Relaxed structures: Fe5Si3

The amount of Mn in Fe5Si3 was varied, by putting it in place of one Fe atom (next to 8 Fe) in cells of 32, 16 and 8 atoms. In each cell the atoms and the lattice relaxed.

Fe5Si3 (Im-3m), spin-polarized, relaxed in MS-B86bl (VASP):
{"group": "Im-3m", "cell": {"a": 5.507}, "sites": [["Fe", "2a", 0, 0, 0], ["Fe", "8c", 0.25, 0.25, 0.25], ["Si", "6b", 0, 0, 0.5]]}

Fe5Si3 (Im-3m), spin-polarized, relaxed in r2SCAN (our DFT code):
{"group": "Im-3m", "cell": {"a": 5.493}, "sites": [["Fe", "2a", 0, 0, 0], ["Fe", "8c", 0.25, 0.25, 0.25], ["Si", "6b", 0, 0, 0.5]]}

Fe5Si3 (Im-3m), spin-polarized, relaxed in HISS (our DFT code):
{"group": "Im-3m", "cell": {"a": 5.452}, "sites": [["Fe", "2a", 0, 0, 0], ["Fe", "8c", 0.25, 0.25, 0.25], ["Si", "6b", 0, 0, 0.5]]}

Fe5Si3 (Im-3m), spin-polarized, relaxed in HSE06 (our DFT code):
{"group": "Im-3m", "cell": {"a": 5.482}, "sites": [["Fe", "2a", 0, 0, 0], ["Fe", "8c", 0.25, 0.25, 0.25], ["Si", "6b", 0, 0, 0.5]]}

Mn substituting for Fe (next to 8 Fe) in Fe5Si3 (Im-3m), 5% Mn, spin-polarized, relaxed in PBEsol (our DFT code):
{"group": "Fm-3m", "cell": {"a": 10.968}, "sites": [["Fe", "4b", 0, 0, 0.5], ["Fe", "8c", 0.25, 0.25, 0.25], ["Fe", "32f", 0.125, 0.125, 0.375], ["Fe", "32f", 0.1251, 0.1251, 0.1251], ["Mn", "4a", 0, 0, 0], ["Si", "24d", 0, 0.25, 0.25], ["Si", "24e", 0, 0, 0.2496]]}

Mn substituting for Fe (next to 8 Fe) in Fe5Si3 (Im-3m), 5% Mn, spin-polarized, relaxed in MS-B86bl (VASP):
{"group": "Fm-3m", "cell": {"a": 11.015}, "sites": [["Fe", "4b", 0, 0, 0.5], ["Fe", "8c", 0.25, 0.25, 0.25], ["Fe", "32f", 0.1247, 0.1247, 0.1247], ["Fe", "32f", 0.1252, 0.1252, 0.3748], ["Mn", "4a", 0, 0, 0], ["Si", "24d", 0, 0.25, 0.25], ["Si", "24e", 0, 0, 0.2501]]}

Mn substituting for Fe (next to 8 Fe) in Fe5Si3 (Im-3m), 5% Mn, spin-polarized, relaxed in r2SCAN (our DFT code):
{"group": "Fm-3m", "cell": {"a": 10.989}, "sites": [["Fe", "4b", 0, 0, 0.5], ["Fe", "8c", 0.25, 0.25, 0.25], ["Fe", "32f", 0.1248, 0.1248, 0.1248], ["Fe", "32f", 0.1253, 0.1253, 0.3747], ["Mn", "4a", 0, 0, 0], ["Si", "24d", 0, 0.25, 0.25], ["Si", "24e", 0, 0, 0.2503]]}

Mn substituting for Fe (next to 8 Fe) in Fe5Si3 (Im-3m), 10% Mn, spin-polarized, relaxed in PBEsol (our DFT code):
{"group": "Pm-3m", "cell": {"a": 5.484}, "sites": [["Fe", "1b", 0.5, 0.5, 0.5], ["Fe", "8g", 0.25, 0.25, 0.25], ["Mn", "1a", 0, 0, 0], ["Si", "3c", 0, 0.5, 0.5], ["Si", "3d", 0, 0, 0.5]]}

Mn substituting for Fe (next to 8 Fe) in Fe5Si3 (Im-3m), 10% Mn, spin-polarized, relaxed in MS-B86bl (VASP):
{"group": "Pm-3m", "cell": {"a": 5.506}, "sites": [["Fe", "1b", 0.5, 0.5, 0.5], ["Fe", "8g", 0.2496, 0.2496, 0.2496], ["Mn", "1a", 0, 0, 0], ["Si", "3c", 0, 0.5, 0.5], ["Si", "3d", 0, 0, 0.5]]}

Mn substituting for Fe (next to 8 Fe) in Fe5Si3 (Im-3m), 10% Mn, spin-polarized, relaxed in r2SCAN (our DFT code):
{"group": "Pm-3m", "cell": {"a": 5.493}, "sites": [["Fe", "1b", 0.5, 0.5, 0.5], ["Fe", "8g", 0.2501, 0.2501, 0.2501], ["Mn", "1a", 0, 0, 0], ["Si", "3c", 0, 0.5, 0.5], ["Si", "3d", 0, 0, 0.5]]}

Mn substituting for Fe (next to 8 Fe) in Fe5Si3 (Im-3m), 10% Mn, spin-polarized, relaxed in HISS (our DFT code):
{"group": "Pm-3m", "cell": {"a": 5.444}, "sites": [["Fe", "1b", 0.5, 0.5, 0.5], ["Fe", "8g", 0.2485, 0.2485, 0.2485], ["Mn", "1a", 0, 0, 0], ["Si", "3c", 0, 0.5, 0.5], ["Si", "3d", 0, 0, 0.5]]}

Mn substituting for Fe (next to 8 Fe) in Fe5Si3 (Im-3m), 10% Mn, spin-polarized, relaxed in HSE06 (our DFT code):
{"group": "Pm-3m", "cell": {"a": 5.473}, "sites": [["Fe", "1b", 0.5, 0.5, 0.5], ["Fe", "8g", 0.2486, 0.2486, 0.2486], ["Mn", "1a", 0, 0, 0], ["Si", "3c", 0, 0.5, 0.5], ["Si", "3d", 0, 0, 0.5]]}

Mn substituting for Fe (next to 8 Fe) in Fe5Si3 (Im-3m), 20% Mn, spin-polarized, relaxed in PBEsol (our DFT code):
{"group": "Im-3m", "cell": {"a": 5.487}, "sites": [["Fe", "8c", 0.25, 0.25, 0.25], ["Mn", "2a", 0, 0, 0], ["Si", "6b", 0, 0, 0.5]]}

Mn substituting for Fe (next to 8 Fe) in Fe5Si3 (Im-3m), 20% Mn, spin-polarized, relaxed in MS-B86bl (VASP):
{"group": "Im-3m", "cell": {"a": 5.507}, "sites": [["Fe", "8c", 0.25, 0.25, 0.25], ["Mn", "2a", 0, 0, 0], ["Si", "6b", 0, 0, 0.5]]}

Mn substituting for Fe (next to 8 Fe) in Fe5Si3 (Im-3m), 20% Mn, spin-polarized, relaxed in r2SCAN (our DFT code):
{"group": "Im-3m", "cell": {"a": 5.497}, "sites": [["Fe", "8c", 0.25, 0.25, 0.25], ["Mn", "2a", 0, 0, 0], ["Si", "6b", 0, 0, 0.5]]}

Mn substituting for Fe (next to 8 Fe) in Fe5Si3 (Im-3m), 20% Mn, spin-polarized, relaxed in HISS (our DFT code):
{"group": "Im-3m", "cell": {"a": 5.45}, "sites": [["Fe", "8c", 0.25, 0.25, 0.25], ["Mn", "2a", 0, 0, 0], ["Si", "6b", 0, 0, 0.5]]}

Mn substituting for Fe (next to 8 Fe) in Fe5Si3 (Im-3m), 20% Mn, spin-polarized, relaxed in HSE06 (our DFT code):
{"group": "Im-3m", "cell": {"a": 5.48}, "sites": [["Fe", "8c", 0.25, 0.25, 0.25], ["Mn", "2a", 0, 0, 0], ["Si", "6b", 0, 0, 0.5]]}
